Relaxed structures: Na6ZnSe4

In Na6ZnSe4, one Se atom in 16 (7-fold site) was replaced by P, S or Cl. All runs used one cell of 44 atoms, in which the atoms and the lattice relaxed.

Na6ZnSe4 (P63mc), relaxed in PBEsol (GPAW):
{"group": "P6_3mc", "cell": {"a": 9.277, "c": 7.094}, "sites": [["Na", "6c", 0.0563, 0.5282, 0.1349], ["Na", "6c", 0.1488, 0.2977, 0.4586], ["Se", "2b", "1/3", "2/3", 0.4044], ["Se", "6c", 0.1875, 0.375, 0.8607], ["Zn", "2b", "1/3", "2/3", 0.7533]]}

P substituting for Se (7-fold site) in Na6ZnSe4 (P63mc), 1 in 16, spin-polarized, relaxed in PBEsol (GPAW):
{"group": "P3m1", "cell": {"a": 9.262, "c": 14.234}, "sites": [["Na", "3d", 0.0576, 0.5288, 0.933], ["Na", "3d", 0.0615, 0.5307, 0.433], ["Na", "3d", 0.1477, 0.2953, 0.2682], ["Na", "3d", 0.1488, 0.2976, 0.7711], ["Na", "3d", 0.2967, 0.1484, 0.0199], ["Na", "3d", 0.2982, 0.1491, 0.5205], ["Na", "3d", 0.5279, 0.0558, 0.1814], ["Na", "3d", 0.5282, 0.0565, 0.6829], ["P", "1b", "1/3", "2/3", 0.2952], ["Se", "1b", "1/3", "2/3", 0.7978], ["Se", "1c", "2/3", "1/3", 0.0477], ["Se", "1c", "2/3", "1/3", 0.5477], ["Se", "3d", 0.1872, 0.3745, 0.5706], ["Se", "3d", 0.1878, 0.3756, 0.069], ["Se", "3d", 0.375, 0.1875, 0.8198], ["Se", "3d", 0.3753, 0.1877, 0.3196], ["Zn", "1b", "1/3", "2/3", 0.1319], ["Zn", "1b", "1/3", "2/3", 0.6241], ["Zn", "1c", "2/3", "1/3", 0.3742], ["Zn", "1c", "2/3", "1/3", 0.8738]]}

S substituting for Se (7-fold site) in Na6ZnSe4 (P63mc), 1 in 16, relaxed in PBEsol (GPAW):
{"group": "P3m1", "cell": {"a": 9.262, "c": 14.14}, "sites": [["Na", "3d", 0.0574, 0.5287, 0.9337], ["Na", "3d", 0.0622, 0.5311, 0.4292], ["Na", "3d", 0.1487, 0.2975, 0.7696], ["Na", "3d", 0.1518, 0.3036, 0.2726], ["Na", "3d", 0.2959, 0.148, 0.0222], ["Na", "3d", 0.2996, 0.1498, 0.52], ["Na", "3d", 0.5279, 0.0559, 0.6822], ["Na", "3d", 0.5289, 0.0579, 0.1815], ["S", "1b", "1/3", "2/3", 0.2975], ["Se", "1b", "1/3", "2/3", 0.7973], ["Se", "1c", "2/3", "1/3", 0.0473], ["Se", "1c", "2/3", "1/3", 0.5486], ["Se", "3d", 0.1876, 0.3752, 0.5678], ["Se", "3d", 0.1883, 0.3766, 0.072], ["Se", "3d", 0.374, 0.187, 0.8199], ["Se", "3d", 0.3751, 0.1876, 0.3189], ["Zn", "1b", "1/3", "2/3", 0.1313], ["Zn", "1b", "1/3", "2/3", 0.6223], ["Zn", "1c", "2/3", "1/3", 0.3739], ["Zn", "1c", "2/3", "1/3", 0.8726]]}

Cl substituting for Se (7-fold site) in Na6ZnSe4 (P63mc), 1 in 16, relaxed in PBEsol (GPAW):
{"group": "P3m1", "cell": {"a": 9.332, "c": 14.205}, "sites": [["Cl", "1b", "1/3", "2/3", 0.3106], ["Na", "3d", 0.0494, 0.5247, 0.9296], ["Na", "3d", 0.0528, 0.5264, 0.4361], ["Na", "3d", 0.1417, 0.2835, 0.2738], ["Na", "3d", 0.147, 0.294, 0.7682], ["Na", "3d", 0.292, 0.146, 0.0187], ["Na", "3d", 0.2938, 0.1469, 0.5223], ["Na", "3d", 0.5283, 0.0566, 0.6825], ["Na", "3d", 0.5322, 0.0644, 0.1802], ["Se", "1b", "1/3", "2/3", 0.7996], ["Se", "1c", "2/3", "1/3", 0.0445], ["Se", "1c", "2/3", "1/3", 0.5494], ["Se", "3d", 0.1868, 0.3736, 0.0765], ["Se", "3d", 0.1886, 0.3772, 0.5679], ["Se", "3d", 0.3745, 0.1873, 0.8191], ["Se", "3d", 0.3772, 0.1886, 0.3204], ["Zn", "1b", "1/3", "2/3", 0.0992], ["Zn", "1b", "1/3", "2/3", 0.6245], ["Zn", "1c", "2/3", "1/3", 0.3758], ["Zn", "1c", "2/3", "1/3", 0.8694]]}
